Relaxed structures: Pt2Al3

In Pt2Al3, one Al atom in 27 (11-fold site) was replaced by V, W or Ir. All runs used one cell of 45 atoms, in which the atoms and the lattice relaxed.

Pt2Al3 (P-3m1), relaxed in mBEEF (VASP):
{"group": "P-3m1", "cell": {"a": 4.19, "c": 5.137}, "sites": [["Al", "1a", 0, 0, 0], ["Al", "2d", "1/3", "2/3", 0.3514], ["Pt", "2d", "1/3", "2/3", 0.8358]]}

V substituting for Al (11-fold site) in Pt2Al3 (P-3m1), 1 in 27, spin-polarized, relaxed in r2SCAN (our DFT code) (doubtful):
{"group": "R3m", "cell": {"a": 12.633, "c": 15.611}, "sites": [["Al", "3a", 0, 0, 0.4393], ["Al", "3a", 0, 0, 0.7701], ["Al", "9b", 0.1103, 0.2205, 0.2212], ["Al", "9b", 0.1107, 0.5554, 0.2228], ["Al", "9b", 0.1109, 0.2217, 0.8884], ["Al", "9b", 0.2219, 0.1109, 0.3404], ["Al", "9b", 0.2219, 0.4439, 0.3393], ["Al", "9b", 0.2222, 0.4444, 0.6732], ["Al", "18c", 0.0001, 0.3331, 0.1047], ["Pt", "3a", 0, 0, 0.2806], ["Pt", "3a", 0, 0, 0.6105], ["Pt", "3a", 0, 0, 0.9421], ["Pt", "9b", 0.2218, 0.4436, 0.8344], ["Pt", "9b", 0.2218, 0.4436, 0.1673], ["Pt", "9b", 0.222, 0.4439, 0.499], ["Pt", "18c", 0.0006, 0.3338, 0.6113], ["V", "3a", 0, 0, 0.1034]]}

V substituting for Al (11-fold site) in Pt2Al3 (P-3m1), 1 in 27, spin-polarized, relaxed in PBEsol (our DFT code):
{"group": "R3m", "cell": {"a": 12.612, "c": 15.565}, "sites": [["Al", "3a", 0, 0, 0.4388], ["Al", "3a", 0, 0, 0.7706], ["Al", "9b", 0.1108, 0.2215, 0.2215], ["Al", "9b", 0.1108, 0.5554, 0.5544], ["Al", "9b", 0.1109, 0.5555, 0.2228], ["Al", "9b", 0.222, 0.444, 0.6732], ["Al", "9b", 0.222, 0.111, 0.3407], ["Al", "9b", 0.2222, 0.4444, 0.3396], ["Al", "18c", 0.0004, 0.3335, 0.1044], ["Pt", "3a", 0, 0, 0.2792], ["Pt", "3a", 0, 0, 0.6103], ["Pt", "3a", 0, 0, 0.9458], ["Pt", "9b", 0.2195, 0.1098, 0.1673], ["Pt", "9b", 0.2219, 0.4439, 0.168], ["Pt", "9b", 0.2221, 0.1111, 0.8332], ["Pt", "18c", 0.0003, 0.3329, 0.9438], ["V", "3a", 0, 0, 0.1041]]}

V substituting for Al (11-fold site) in Pt2Al3 (P-3m1), 1 in 27, spin-polarized, relaxed in mBEEF (VASP):
{"group": "R3m", "cell": {"a": 12.568, "c": 15.465}, "sites": [["Al", "3a", 0, 0, 0.4397], ["Al", "3a", 0, 0, 0.7704], ["Al", "9b", 0.1102, 0.2203, 0.221], ["Al", "9b", 0.1108, 0.2215, 0.8887], ["Al", "9b", 0.1108, 0.5554, 0.2227], ["Al", "9b", 0.2219, 0.111, 0.3399], ["Al", "9b", 0.222, 0.4439, 0.3389], ["Al", "9b", 0.2222, 0.4443, 0.6728], ["Al", "18c", 0.0002, 0.3335, 0.7718], ["Pt", "3a", 0, 0, 0.28], ["Pt", "3a", 0, 0, 0.6098], ["Pt", "3a", 0, 0, 0.9413], ["Pt", "9b", 0.2214, 0.4429, 0.8354], ["Pt", "9b", 0.2218, 0.4436, 0.1679], ["Pt", "9b", 0.222, 0.444, 0.4998], ["Pt", "18c", 0.0005, 0.3337, 0.6105], ["V", "3a", 0, 0, 0.104]]}

V substituting for Al (11-fold site) in Pt2Al3 (P-3m1), 1 in 27, spin-polarized, relaxed in HSE06 (our DFT code):
{"group": "R3m", "cell": {"a": 12.637, "c": 15.577}, "sites": [["Al", "3a", 0, 0, 0.439], ["Al", "3a", 0, 0, 0.7695], ["Al", "9b", 0.1102, 0.2203, 0.2208], ["Al", "9b", 0.1107, 0.2214, 0.889], ["Al", "9b", 0.1108, 0.5554, 0.2229], ["Al", "9b", 0.2216, 0.1108, 0.3407], ["Al", "9b", 0.2219, 0.4438, 0.3398], ["Al", "9b", 0.2219, 0.4438, 0.6735], ["Al", "18c", 0.0001, 0.3331, 0.1043], ["Pt", "3a", 0, 0, 0.2797], ["Pt", "3a", 0, 0, 0.6095], ["Pt", "3a", 0, 0, 0.9407], ["Pt", "9b", 0.2215, 0.4429, 0.8355], ["Pt", "9b", 0.2218, 0.4436, 0.1681], ["Pt", "9b", 0.2219, 0.4439, 0.5], ["Pt", "18c", 0.0005, 0.3337, 0.6103], ["V", "3a", 0, 0, 0.103]]}

W substituting for Al (11-fold site) in Pt2Al3 (P-3m1), 1 in 27, relaxed in r2SCAN (our DFT code):
{"group": "R3m", "cell": {"a": 12.646, "c": 15.619}, "sites": [["Al", "3a", 0, 0, 0.4401], ["Al", "3a", 0, 0, 0.77], ["Al", "9b", 0.1103, 0.5552, 0.8908], ["Al", "9b", 0.1105, 0.5553, 0.5539], ["Al", "9b", 0.1109, 0.5555, 0.2222], ["Al", "9b", 0.2201, 0.4402, 0.6715], ["Al", "9b", 0.2215, 0.1108, 0.6725], ["Al", "9b", 0.2218, 0.4435, 0.008], ["Al", "18c", 0.0004, 0.3321, 0.4379], ["Pt", "3a", 0, 0, 0.2819], ["Pt", "3a", 0, 0, 0.6108], ["Pt", "3a", 0, 0, 0.9457], ["Pt", "9b", 0.2181, 0.1091, 0.1659], ["Pt", "9b", 0.2217, 0.1108, 0.8323], ["Pt", "9b", 0.222, 0.4439, 0.1679], ["Pt", "18c", 0.0003, 0.3345, 0.6108], ["W", "3a", 0, 0, 0.1047]]}

W substituting for Al (11-fold site) in Pt2Al3 (P-3m1), 1 in 27, relaxed in PBEsol (our DFT code):
{"group": "R3m", "cell": {"a": 12.626, "c": 15.594}, "sites": [["Al", "3a", 0, 0, 0.4399], ["Al", "3a", 0, 0, 0.7698], ["Al", "9b", 0.1106, 0.5553, 0.5538], ["Al", "9b", 0.1106, 0.5553, 0.8901], ["Al", "9b", 0.1108, 0.5554, 0.2224], ["Al", "9b", 0.2206, 0.4413, 0.6721], ["Al", "9b", 0.2217, 0.1108, 0.6727], ["Al", "9b", 0.2218, 0.4437, 0.0081], ["Al", "18c", 0.0003, 0.3321, 0.4377], ["Pt", "3a", 0, 0, 0.2812], ["Pt", "3a", 0, 0, 0.6102], ["Pt", "3a", 0, 0, 0.9449], ["Pt", "9b", 0.2186, 0.1093, 0.1667], ["Pt", "9b", 0.2218, 0.1109, 0.8329], ["Pt", "9b", 0.222, 0.444, 0.1685], ["Pt", "18c", 0.0004, 0.3345, 0.6103], ["W", "3a", 0, 0, 0.1044]]}

W substituting for Al (11-fold site) in Pt2Al3 (P-3m1), 1 in 27, relaxed in mBEEF (VASP):
{"group": "R3m", "cell": {"a": 12.574, "c": 15.471}, "sites": [["Al", "3a", 0, 0, 0.4405], ["Al", "3a", 0, 0, 0.7704], ["Al", "9b", 0.1104, 0.5552, 0.5538], ["Al", "9b", 0.1107, 0.5553, 0.8904], ["Al", "9b", 0.1109, 0.5554, 0.2224], ["Al", "9b", 0.2207, 0.4414, 0.6714], ["Al", "9b", 0.2217, 0.1108, 0.6721], ["Al", "9b", 0.2218, 0.4436, 0.0074], ["Al", "18c", 0.0002, 0.3321, 0.4383], ["Pt", "3a", 0, 0, 0.2814], ["Pt", "3a", 0, 0, 0.61], ["Pt", "3a", 0, 0, 0.9447], ["Pt", "9b", 0.218, 0.109, 0.1669], ["Pt", "9b", 0.2217, 0.1109, 0.8331], ["Pt", "9b", 0.222, 0.444, 0.1686], ["Pt", "18c", 0.0004, 0.3344, 0.6101], ["W", "3a", 0, 0, 0.1045]]}

W substituting for Al (11-fold site) in Pt2Al3 (P-3m1), 1 in 27, relaxed in HSE06 (our DFT code):
{"group": "R3m", "cell": {"a": 12.644, "c": 15.578}, "sites": [["Al", "3a", 0, 0, 0.4396], ["Al", "3a", 0, 0, 0.7698], ["Al", "9b", 0.1099, 0.5549, 0.8909], ["Al", "9b", 0.1101, 0.5551, 0.5541], ["Al", "9b", 0.1108, 0.5554, 0.2223], ["Al", "9b", 0.22, 0.4399, 0.6718], ["Al", "9b", 0.2213, 0.1107, 0.6729], ["Al", "9b", 0.2219, 0.4437, 0.0084], ["Al", "18c", 0.0005, 0.3317, 0.4374], ["Pt", "3a", 0, 0, 0.2809], ["Pt", "3a", 0, 0, 0.6099], ["Pt", "3a", 0, 0, 0.9456], ["Pt", "9b", 0.2167, 0.1084, 0.1667], ["Pt", "9b", 0.2212, 0.1106, 0.8334], ["Pt", "9b", 0.2221, 0.4442, 0.1689], ["Pt", "18c", 0.0002, 0.3347, 0.6096], ["W", "3a", 0, 0, 0.1047]]}

Ir substituting for Al (11-fold site) in Pt2Al3 (P-3m1), 1 in 27, relaxed in r2SCAN (our DFT code):
{"group": "R3m", "cell": {"a": 12.606, "c": 15.667}, "sites": [["Al", "3a", 0, 0, 0.4394], ["Al", "3a", 0, 0, 0.7678], ["Al", "9b", 0.1097, 0.5549, 0.5511], ["Al", "9b", 0.1098, 0.2197, 0.2188], ["Al", "9b", 0.1102, 0.5551, 0.2244], ["Al", "9b", 0.2098, 0.1049, 0.0095], ["Al", "9b", 0.221, 0.442, 0.3393], ["Al", "9b", 0.222, 0.4439, 0.0084], ["Al", "18c", 0.0006, 0.3338, 0.4382], ["Ir", "3a", 0, 0, 0.1009], ["Pt", "3a", 0, 0, 0.2814], ["Pt", "3a", 0, 0, 0.61], ["Pt", "3a", 0, 0, 0.9322], ["Pt", "9b", 0.2205, 0.4409, 0.8365], ["Pt", "9b", 0.2212, 0.4423, 0.4981], ["Pt", "9b", 0.2215, 0.4429, 0.1684], ["Pt", "18c", 0.0027, 0.3353, 0.6126]]}

Ir substituting for Al (11-fold site) in Pt2Al3 (P-3m1), 1 in 27, relaxed in PBEsol (our DFT code):
{"group": "R3m", "cell": {"a": 12.586, "c": 15.643}, "sites": [["Al", "3a", 0, 0, 0.4388], ["Al", "3a", 0, 0, 0.7675], ["Al", "9b", 0.1097, 0.2194, 0.2176], ["Al", "9b", 0.1101, 0.5551, 0.2247], ["Al", "9b", 0.1101, 0.5551, 0.5514], ["Al", "9b", 0.2089, 0.1044, 0.0102], ["Al", "9b", 0.2209, 0.4418, 0.3395], ["Al", "9b", 0.222, 0.4441, 0.0086], ["Al", "18c", 0.0007, 0.3338, 0.438], ["Ir", "3a", 0, 0, 0.1007], ["Pt", "3a", 0, 0, 0.2802], ["Pt", "3a", 0, 0, 0.6093], ["Pt", "3a", 0, 0, 0.9317], ["Pt", "9b", 0.2202, 0.4405, 0.8374], ["Pt", "9b", 0.2211, 0.4422, 0.4987], ["Pt", "9b", 0.2215, 0.443, 0.1689], ["Pt", "18c", 0.0027, 0.3353, 0.6121]]}

Ir substituting for Al (11-fold site) in Pt2Al3 (P-3m1), 1 in 27, relaxed in mBEEF (VASP):
{"group": "R3m", "cell": {"a": 12.537, "c": 15.502}, "sites": [["Al", "3a", 0, 0, 0.4398], ["Al", "3a", 0, 0, 0.7683], ["Al", "9b", 0.1095, 0.2189, 0.2175], ["Al", "9b", 0.1099, 0.555, 0.5518], ["Al", "9b", 0.11, 0.555, 0.2247], ["Al", "9b", 0.2096, 0.1048, 0.0092], ["Al", "9b", 0.221, 0.442, 0.339], ["Al", "9b", 0.222, 0.444, 0.0078], ["Al", "18c", 0.0009, 0.3337, 0.4386], ["Ir", "3a", 0, 0, 0.1019], ["Pt", "3a", 0, 0, 0.2807], ["Pt", "3a", 0, 0, 0.6093], ["Pt", "3a", 0, 0, 0.933], ["Pt", "9b", 0.2206, 0.4412, 0.837], ["Pt", "9b", 0.2215, 0.4429, 0.4993], ["Pt", "9b", 0.2215, 0.443, 0.1691], ["Pt", "18c", 0.0022, 0.3351, 0.6116]]}

Ir substituting for Al (11-fold site) in Pt2Al3 (P-3m1), 1 in 27, relaxed in HSE06 (our DFT code):
{"group": "R3m", "cell": {"a": 12.604, "c": 15.632}, "sites": [["Al", "3a", 0, 0, 0.4389], ["Al", "3a", 0, 0, 0.7669], ["Al", "9b", 0.1096, 0.5548, 0.5511], ["Al", "9b", 0.1099, 0.2198, 0.2172], ["Al", "9b", 0.1101, 0.5551, 0.2251], ["Al", "9b", 0.2077, 0.1039, 0.0104], ["Al", "9b", 0.2207, 0.4413, 0.3396], ["Al", "9b", 0.222, 0.4441, 0.009], ["Al", "18c", 0.0007, 0.3338, 0.4378], ["Ir", "3a", 0, 0, 0.1008], ["Pt", "3a", 0, 0, 0.2804], ["Pt", "3a", 0, 0, 0.6089], ["Pt", "3a", 0, 0, 0.9306], ["Pt", "9b", 0.2207, 0.4414, 0.8382], ["Pt", "9b", 0.2211, 0.4422, 0.4988], ["Pt", "9b", 0.2215, 0.4431, 0.1695], ["Pt", "18c", 0.003, 0.3356, 0.6116]]}
